Relaxed structures: Pt3In7

One point defect at a time was put into Pt3In7: In vacancy (7-fold site); Pt-on-In antisite (7-fold site); Pt interstitial. The perfect cell has 40 atoms. Its lattice was held, and the atoms relaxed.

A neutral In vacancy (7-fold site) in Pt3In7 (Im-3m), 40-atom cell, relaxed in PBEsol (VASP):
{"group": "R3m", "cell": {"a": 13.364, "c": 16.367}, "sites": [["In", "3a", 0, 0, 0.1589], ["In", "3a", 0, 0, 0.3361], ["In", "3a", 0, 0, 0.6631], ["In", "9b", 0.1048, 0.5524, 0.2249], ["In", "9b", 0.1107, 0.5554, 0.7203], ["In", "9b", 0.1887, 0.0944, 0.9364], ["In", "9b", 0.2127, 0.1063, 0.4497], ["In", "18c", 0.0007, 0.2496, 0.751], ["In", "18c", 0.0039, 0.2495, 0.25], ["Pt", "9b", 0.0898, 0.5449, 0.5517], ["Pt", "9b", 0.104, 0.552, 0.0536], ["Pt", "9b", 0.2197, 0.4393, 0.778], ["Pt", "9b", 0.2201, 0.4402, 0.2849]]}

A neutral Pt-on-In antisite (7-fold site) in Pt3In7 (Im-3m), 40-atom cell, relaxed in PBEsol (VASP):
{"group": "R3m", "cell": {"a": 13.364, "c": 16.367}, "sites": [["In", "3a", 0, 0, 0.1589], ["In", "3a", 0, 0, 0.3343], ["In", "3a", 0, 0, 0.6765], ["In", "9b", 0.1109, 0.2217, 0.5571], ["In", "9b", 0.1109, 0.2218, 0.0545], ["In", "9b", 0.2023, 0.1012, 0.941], ["In", "9b", 0.2126, 0.1063, 0.4471], ["In", "18c", 0.0018, 0.2492, 0.2493], ["In", "18c", 0.0861, 0.4191, 0.417], ["Pt", "3a", 0, 0, 0.8419], ["Pt", "9b", 0.096, 0.548, 0.551], ["Pt", "9b", 0.1028, 0.5514, 0.0522], ["Pt", "9b", 0.2186, 0.4373, 0.7784], ["Pt", "9b", 0.2196, 0.4393, 0.2824]]}

A neutral Pt interstitial in Pt3In7 (Im-3m), 40-atom cell, relaxed in PBEsol (VASP):
{"group": "Pm-3m", "cell": {"a": 9.45}, "sites": [["In", "8g", 0.169, 0.169, 0.169], ["In", "8g", 0.3393, 0.3393, 0.3393], ["In", "12h", 0, 0.2501, 0.5], ["Pt", "1a", 0, 0, 0], ["Pt", "6e", 0, 0, 0.3461], ["Pt", "6f", 0.1541, 0.5, 0.5]]}
